Relaxed structures: SmHO2

In SmHO2, every Sm atom was replaced by La or Dy. Each began in the structure of SmHO2, and the atoms and the lattice relaxed within its symmetry.

LaHO2 (P21/m), unstable to distortion according to a learned potential, relaxed in r2SCANh:
{"group": "P2_1/m", "cell": {"a": 4.443, "b": 3.939, "c": 6.417, "beta": 107.36}, "sites": [["H", "2e", 0.4773, 0.25, 0.0693], ["La", "2e", 0.1697, 0.75, 0.3073], ["O", "2e", 0.2577, 0.25, 0.06], ["O", "2e", 0.2596, 0.25, 0.5375]]}

DyHO2 (P21/m), held on the lattice of SmHO2, spin-polarized, relaxed in PBEsol:
{"group": "P2_1/m", "cell": {"a": 4.325, "b": 3.721, "c": 6.052, "beta": 107.72}, "sites": [["Dy", "2e", 0.1713, 0.75, 0.3125], ["H", "2e", 0.4744, 0.25, 0.0717], ["O", "2e", 0.2447, 0.25, 0.0613], ["O", "2e", 0.2633, 0.25, 0.5457]]}
